Relaxed structures: TlNbO3

In TlNbO3, every Tl atom was replaced by K, In or Cs. Each began in the structure of TlNbO3, and the atoms and the lattice relaxed within its symmetry.

TlNbO3 (R3m), relaxed in WC (GPAW):
{"group": "R3m", "cell": {"a": 5.749, "c": 7.083}, "sites": [["Nb", "3a", 0, 0, 0.5159], ["O", "9b", 0.005, 0.5025, 0.054], ["Tl", "3a", 0, 0, 0.0283]]}

TlNbO3 (R3m), relaxed in r2SCAN+D3(BJ) (our DFT code):
{"group": "R3m", "cell": {"a": 5.771, "c": 7.112}, "sites": [["Nb", "3a", 0, 0, 0.5158], ["O", "9b", 0.005, 0.5025, 0.054], ["Tl", "3a", 0, 0, 0.0284]]}

TlNbO3 (R3m), relaxed in HSE12 (our DFT code):
{"group": "R3m", "cell": {"a": 5.781, "c": 7.144}, "sites": [["Nb", "3a", 0, 0, 0.5131], ["O", "9b", 0.0085, 0.5042, 0.0556], ["Tl", "3a", 0, 0, 0.0264]]}

KNbO3 (R3m), relaxed in HSE12 (our DFT code):
{"group": "R3m", "cell": {"a": 5.655, "c": 6.961}, "sites": [["K", "3a", 0, 0, 0.0331], ["Nb", "3a", 0, 0, 0.52], ["O", "9b", 0.0036, 0.5018, 0.051]]}

InNbO3 (R3m), unstable to distortion according to a learned potential, relaxed in HSE06 (our DFT code):
{"group": "R3m", "cell": {"a": 5.772, "c": 7.14}, "sites": [["In", "3a", 0, 0, 0.0128], ["Nb", "3a", 0, 0, 0.5131], ["O", "9b", 0.0037, 0.5018, 0.0601]]}

InNbO3 (R3m), unstable to distortion according to a learned potential, relaxed in r2SCAN (our DFT code):
{"group": "R3m", "cell": {"a": 5.777, "c": 7.121}, "sites": [["In", "3a", 0, 0, 0.0095], ["Nb", "3a", 0, 0, 0.5143], ["O", "9b", 0, 0.5, 0.0608]]}

InNbO3 (R3m), unstable to distortion according to a learned potential, relaxed in WC (GPAW):
{"group": "R3m", "cell": {"a": 5.731, "c": 7.052}, "sites": [["In", "3a", 0, 0, 0.0159], ["Nb", "3a", 0, 0, 0.5156], ["O", "9b", 0.0002, 0.5001, 0.0582]]}

InNbO3 (R3m), unstable to distortion according to a learned potential, relaxed in r2SCAN+D3(BJ) (our DFT code):
{"group": "R3m", "cell": {"a": 5.756, "c": 7.072}, "sites": [["In", "3a", 0, 0, 0.0104], ["Nb", "3a", 0, 0, 0.5147], ["O", "9b", 0.1674, 0.3348, 0.3937]]}

InNbO3 (R3m), unstable to distortion according to a learned potential, relaxed in HSE12 (our DFT code):
{"group": "R3m", "cell": {"a": 5.759, "c": 7.12}, "sites": [["In", "3a", 0, 0, 0.0122], ["Nb", "3a", 0, 0, 0.5132], ["O", "9b", 0.0033, 0.5017, 0.0603]]}

CsNbO3 (R3m), unstable to distortion according to a learned potential, relaxed in WC (GPAW):
{"group": "R3m", "cell": {"a": 5.932, "c": 7.316}, "sites": [["Cs", "3a", 0, 0, 0.032], ["Nb", "3a", 0, 0, 0.5093], ["O", "9b", 0.0181, 0.509, 0.055]]}

CsNbO3 (R3m), unstable to distortion according to a learned potential, relaxed in r2SCAN+D3(BJ) (our DFT code):
{"group": "R3m", "cell": {"a": 5.964, "c": 7.358}, "sites": [["Cs", "3a", 0, 0, 0.0323], ["Nb", "3a", 0, 0, 0.5088], ["O", "9b", 0.0182, 0.5091, 0.055]]}

CsNbO3 (R3m), unstable to distortion according to a learned potential, relaxed in HSE12 (our DFT code):
{"group": "R3m", "cell": {"a": 5.981, "c": 7.396}, "sites": [["Cs", "3a", 0, 0, 0.031], ["Nb", "3a", 0, 0, 0.506], ["O", "9b", 0.0218, 0.5109, 0.0564]]}

CsNbO3 (R3m), held on the lattice of TlNbO3, relaxed in HSE06 (our DFT code):
{"group": "R3m", "cell": {"a": 5.797, "c": 7.166}, "sites": [["Cs", "3a", 0, 0, 0.0346], ["Nb", "3a", 0, 0, 0.5134], ["O", "9b", 0.0125, 0.5062, 0.0528]]}

CsNbO3 (R3m), held on the lattice of TlNbO3, relaxed in PBEsol (our DFT code):
{"group": "R3m", "cell": {"a": 5.754, "c": 7.082}, "sites": [["Cs", "3a", 0, 0, 0.0361], ["Nb", "3a", 0, 0, 0.5187], ["O", "9b", 0.0078, 0.5039, 0.0505]]}

CsNbO3 (R3m), held on the lattice of TlNbO3, relaxed in r2SCAN (our DFT code):
{"group": "R3m", "cell": {"a": 5.795, "c": 7.149}, "sites": [["Cs", "3a", 0, 0, 0.0354], ["Nb", "3a", 0, 0, 0.5158], ["O", "9b", 0.0103, 0.5052, 0.0517]]}

CsNbO3 (R3m), held on the lattice of TlNbO3, relaxed in WC (GPAW):
{"group": "R3m", "cell": {"a": 5.749, "c": 7.083}, "sites": [["Cs", "3a", 0, 0, 0.0355], ["Nb", "3a", 0, 0, 0.5171], ["O", "9b", 0.0092, 0.5046, 0.0512]]}

CsNbO3 (R3m), held on the lattice of TlNbO3, relaxed in r2SCAN+D3(BJ) (our DFT code):
{"group": "R3m", "cell": {"a": 5.771, "c": 7.111}, "sites": [["Cs", "3a", 0, 0, 0.0359], ["Nb", "3a", 0, 0, 0.5171], ["O", "9b", 0.0091, 0.5046, 0.0511]]}

CsNbO3 (R3m), held on the lattice of TlNbO3, relaxed in HSE12 (our DFT code):
{"group": "R3m", "cell": {"a": 5.786, "c": 7.15}, "sites": [["Cs", "3a", 0, 0, 0.0346], ["Nb", "3a", 0, 0, 0.5136], ["O", "9b", 0.0127, 0.5064, 0.0527]]}
